Computed properties of SrAgNiAs2 (I-4m2)

The starting structure is that of SrNi2As2 (I4/mmm), with 1/2 of the Ni replaced by Ag in one ordered arrangement.

Structure relaxed by PBEsol in a DFT program. Relaxed separately: the machine-learned potential PET-OMat-S.

Computing times, on virtual CPUs of a shared Intel Xeon (Granite Rapids) server
Method | k-points | One run
PBEsol | 9×9×9 | 37 s on 1 CPU
r2SCAN | 9×9×9 | 2.2 min on 1 CPU
PET-OMat-S | n/a | under 1 s on 1 CPU
One run is the wall time to compute the 5-atom cell from scratch, at fixed geometry with those k-points, plus any analysis of its bands, orbitals and charges, which differs between methods.

The density of states is a broadened average over interpolated bands, and can be 20% or more from the value at the Fermi level itself. The properties listed below are for a state with no moment on Ni.

Formation energy (eV/atom): PBEsol gives −0.488, PET-OMat-S gives −0.464
Volume per atom (Å³): PBEsol gives 19.14, PET-OMat-S gives 20.09
Bulk modulus (GPa): PBEsol gives 81, PET-OMat-S gives 69
Density of states at E_F (states/eV per atom): PBEsol gives 0.37
Shear modulus (GPa): PBEsol gives 30, PET-OMat-S gives 24
Highest phonon at Γ (cm⁻¹): PBEsol gives 220, PET-OMat-S gives 207

It has no band gap in PBEsol, and the states at the Fermi level are mainly Ni d and As p.

At 0 K, PBEsol finds no imaginary vibration at the zone centre.

data_SrAgNiAs2
_symmetry_space_group_name_H-M 'I-4m2'
_symmetry_Int_Tables_number 119
_cell_length_a 4.255
_cell_length_b 4.255
_cell_length_c 10.574
_cell_angle_alpha 90
_cell_angle_beta 90
_cell_angle_gamma 90
loop_
_atom_site_label
_atom_site_fract_x
_atom_site_fract_y
_atom_site_fract_z
Ni1 0 0.5 0.25
As1 0 0 0.3776
Sr1 0 0 0
Ag1 0.5 0 0.25